Crystal record: Gd4PdO7 (C2/m)

This crystal was derived from La4PdO7 (C2/m) by replacing La by Gd.

Structure relaxed by PBEsol in the program VASP. Also run on that structure: the hybrid HSE06 (VASP). Relaxed separately: the machine-learned potential SevenNet-0.

Computing times, on virtual CPUs of a shared Intel Xeon server
Method | k-points | One run
PBEsol (VASP) | 7×7×7 | 8.1 min on 16 CPUs
r2SCAN (VASP) | 7×7×7 | 15 min on 16 CPUs
HSE06 (VASP) | 4×4×4 | 2.4 h on 16 CPUs
SevenNet-0 | n/a | under 1 s on 1 CPU
One run is the wall time to compute the 12-atom cell from scratch, at fixed geometry with those k-points, plus any analysis of its bands, orbitals and charges, which differs between methods.

A machine-learned potential finds that this structure, once disturbed, distorts and gains at least 39 meV per atom. PBEsol: Without U the 4f levels lie too near the Fermi level. HSE06: An open 4f shell can settle in one of several states. The spins were started parallel, and another order may lie lower.

Property | PBEsol | HSE06 | SevenNet-0
Band gap (eV) | 0.37 | 2.36 | n/a
Formation energy (eV/atom) | −3.042 | n/a | −2.956
Spin moment per atom (μB) | 2.33 | 2.33 | n/a
Volume per atom (Å³) | 13.45 | n/a | 14.14
Bulk modulus (GPa) | n/a | n/a | 121

In PBEsol the valence edge is mainly Pd d and O p; the conduction edge is mainly Pd d.

At 0 K, SevenNet-0 finds it unstable, with imaginary vibration in a supercell of 24 atoms (down to 172i cm⁻¹).

The crystal is monoclinic (C2/m). Its primitive cell in extended XYZ format, in Å:
12
Lattice="0 -3.9215 0 4.3872 1.9608 4.5636 -4.5857 1.9608 4.6121" pbc="T T T"
O 0 -1.961 0
O 2.566 -1.961 3.735
O -2.764 1.961 5.44
O -1.403 -1.961 2.731
O 1.204 1.961 6.445
O -0.67 0 5.818
O 0.472 0 3.358
Pd 0 0 0
Gd 0.757 -1.961 2.28
Gd -0.955 1.961 6.895
Gd 1.603 0 5.375
Gd -1.801 0 3.8

Pd has 4 O at 1.96 to 2.00 Å.